Relaxed structures: V3Pd

In V3Pd, one Pd atom in 8 was replaced by Rh or Hf. All runs used one cell of 32 atoms, in which the atoms and the lattice relaxed.

Rh substituting for Pd in V3Pd (Pm-3n), 1 in 8, relaxed in r2SCAN:
{"group": "Im-3", "cell": {"a": 9.553}, "sites": [["Pd", "6b", 0, 0, 0.5], ["Pd", "8c", 0.25, 0.25, 0.25], ["Rh", "2a", 0, 0, 0], ["V", "24g", 0, 0.2479, 0.1244], ["V", "24g", 0, 0.2501, 0.3749]]}

Rh substituting for Pd in V3Pd (Pm-3n), 1 in 8, relaxed in PBEsol:
{"group": "Im-3", "cell": {"a": 9.492}, "sites": [["Pd", "6b", 0, 0, 0.5], ["Pd", "8c", 0.25, 0.25, 0.25], ["Rh", "2a", 0, 0, 0], ["V", "24g", 0, 0.248, 0.1243], ["V", "24g", 0, 0.2501, 0.3751]]}

Rh substituting for Pd in V3Pd (Pm-3n), 1 in 8, relaxed in r2SCAN+SOC:
{"group": "Im-3", "cell": {"a": 9.552}, "sites": [["Pd", "6b", 0, 0, 0.5], ["Pd", "8c", 0.25, 0.25, 0.25], ["Rh", "2a", 0, 0, 0], ["V", "24g", 0, 0.248, 0.1244], ["V", "24g", 0, 0.2501, 0.3749]]}

Rh substituting for Pd in V3Pd (Pm-3n), 1 in 8, relaxed in HISS:
{"group": "Im-3", "cell": {"a": 9.493}, "sites": [["Pd", "6b", 0, 0, 0.5], ["Pd", "8c", 0.25, 0.25, 0.25], ["Rh", "2a", 0, 0, 0], ["V", "24g", 0, 0.2481, 0.1228], ["V", "24g", 0, 0.25, 0.373]]}

Rh substituting for Pd in V3Pd (Pm-3n), 1 in 8, relaxed in HSE06:
{"group": "Im-3", "cell": {"a": 9.507}, "sites": [["Pd", "6b", 0, 0, 0.5], ["Pd", "8c", 0.25, 0.25, 0.25], ["Rh", "2a", 0, 0, 0], ["V", "24g", 0, 0.2476, 0.1244], ["V", "24g", 0, 0.2501, 0.3749]]}

Hf substituting for Pd in V3Pd (Pm-3n), 1 in 8, relaxed in r2SCAN:
{"group": "Im-3", "cell": {"a": 9.61}, "sites": [["Hf", "2a", 0, 0, 0], ["Pd", "6b", 0, 0, 0.5], ["Pd", "8c", 0.25, 0.25, 0.25], ["V", "24g", 0, 0.2513, 0.3769], ["V", "24g", 0, 0.2532, 0.1288]]}

Hf substituting for Pd in V3Pd (Pm-3n), 1 in 8, relaxed in PBEsol:
{"group": "Im-3", "cell": {"a": 9.547}, "sites": [["Hf", "2a", 0, 0, 0], ["Pd", "6b", 0, 0, 0.5], ["Pd", "8c", 0.25, 0.25, 0.25], ["V", "24g", 0, 0.2512, 0.3766], ["V", "24g", 0, 0.2536, 0.1285]]}

Hf substituting for Pd in V3Pd (Pm-3n), 1 in 8, relaxed in r2SCAN+SOC:
{"group": "Im-3", "cell": {"a": 9.608}, "sites": [["Hf", "2a", 0, 0, 0], ["Pd", "6b", 0, 0, 0.5], ["Pd", "8c", 0.25, 0.25, 0.25], ["V", "24g", 0, 0.2513, 0.377], ["V", "24g", 0, 0.2529, 0.1287]]}

Hf substituting for Pd in V3Pd (Pm-3n), 1 in 8, relaxed in HISS:
{"group": "Im-3", "cell": {"a": 9.571}, "sites": [["Hf", "2a", 0, 0, 0], ["Pd", "6b", 0, 0, 0.5], ["Pd", "8c", 0.25, 0.25, 0.25], ["V", "24g", 0, 0.2509, 0.3755], ["V", "24g", 0, 0.2539, 0.1341]]}

Hf substituting for Pd in V3Pd (Pm-3n), 1 in 8, relaxed in HSE06:
{"group": "Im-3", "cell": {"a": 9.57}, "sites": [["Hf", "2a", 0, 0, 0], ["Pd", "6b", 0, 0, 0.5], ["Pd", "8c", 0.25, 0.25, 0.25], ["V", "24g", 0, 0.2512, 0.3772], ["V", "24g", 0, 0.2516, 0.1303]]}
